Computed properties of Rh5Sb3 (Cmmm)

Rh5Sb3 was derived from Rh5Sn3 (Cmmm) by replacing Sn by Sb.

Method
Structure relaxed by r2SCAN in a DFT program. Relaxed separately: the hybrid HSE06, PBEsol and the machine-learned potential PET-OMat-S.

Computing times, on virtual CPUs of a shared Intel Xeon server
Method | k-points | One run
r2SCAN | 6×6×8 | 1.7 min on 1 CPU
PBEsol | 6×6×8 | 68 s on 1 CPU
r2SCAN+SOC | 6×6×8 | 2.6 min on 2 CPUs
HSE06 | 5×5×7 | 1.7 min on 4 CPUs
HISS | 5×5×7 | 71 s on 4 CPUs
PET-OMat-S | n/a | under 1 s on 1 CPU
One run is the wall time to compute the 8-atom cell from scratch, at fixed geometry with those k-points, plus any analysis of its bands, orbitals and charges, which differs between methods.

A machine-learned potential finds that this structure, once disturbed, distorts and gains at least 25 meV per atom. HSE06 tends to make a metal's bands too wide and its moments too large, so a GGA is often nearer to measurement. The density of states is a broadened average over interpolated bands, and can be 20% or more from the value at the Fermi level itself.

Structure
The crystal is orthorhombic, Cmmm (No. 65), with a = 7.308 Å, b = 8.668 Å, c = 4.144 Å. Its sites are Rh 2a (0, 0, 0), 4e (1/4, 1/4, 0), 4h (0.291, 0, 1/2); Sb 2b (0, 1/2, 0), 4j (0, 0.196, 1/2).

Properties
Property | r2SCAN | HSE06 | PBEsol | PET-OMat-S
Formation energy (eV/atom) | −0.238 | −0.450 | −0.249 | −0.240
Volume per atom (Å³) | 16.41 | 16.08 | 16.09 | 16.73
Bulk modulus (GPa) | n/a | n/a | 184 | 156
Density of states at E_F (states/eV per atom) | 0.86 | 0.65 | 0.88 | n/a
Shear modulus (GPa) | n/a | n/a | 33 | 27
Debye temperature from elasticity (K) | n/a | n/a | 228 | 208
Highest phonon at Γ (cm⁻¹) | 246 | 262 | 245 | 232

It has no band gap in r2SCAN, and the states at the Fermi level are mainly Rh d. It has none in HSE06 or HISS either.

Stability
At 0 K, r2SCAN finds it unstable, with imaginary vibration at the zone centre (down to 71i cm⁻¹).